Relaxed structures: NdTlS2

In NdTlS2, one Nd atom in 7 was replaced by Hf or Bi. All runs used one cell of 28 atoms, in which the atoms and the lattice relaxed.

NdTlS2 (R-3m), spin-polarized, relaxed in PBEsol (VASP) (doubtful: the cells may be in different spin or electronic states, so their differences needn't come from the stated change):
{"group": "R-3m", "cell": {"a": 4.093, "c": 21.777}, "sites": [["Nd", "3b", 0, 0, 0.5], ["S", "6c", 0, 0, 0.2344], ["Tl", "3a", 0, 0, 0]]}

Bi substituting for Nd in NdTlS2 (R-3m), 1 in 7, spin-polarized, relaxed in PBEsol (VASP) (doubtful: the cells may be in different spin or electronic states, so their differences needn't come from the stated change):
{"group": "R-3", "cell": {"a": 10.857, "c": 21.776}, "sites": [["Bi", "3b", 0, 0, 0.5], ["Nd", "18f", 0.048, 0.2388, 0.1665], ["S", "6c", 0, 0, 0.2342], ["S", "18f", 0.0469, 0.2382, 0.9015], ["S", "18f", 0.0481, 0.2397, 0.4306], ["Tl", "3a", 0, 0, 0], ["Tl", "18f", 0.048, 0.238, 0.6669]]}

Bi substituting for Nd in NdTlS2 (R-3m), 1 in 7, spin-polarized, relaxed in r2SCAN (VASP):
{"group": "R-3", "cell": {"a": 11.001, "c": 22.279}, "sites": [["Bi", "3a", 0, 0, 0], ["Nd", "18f", 0.0482, 0.8094, 0.6665], ["S", "6c", 0, 0, 0.2663], ["S", "18f", 0.0472, 0.8088, 0.4011], ["S", "18f", 0.0477, 0.8092, 0.9317], ["Tl", "3b", 0, 0, 0.5], ["Tl", "18f", 0.0476, 0.81, 0.1665]]}
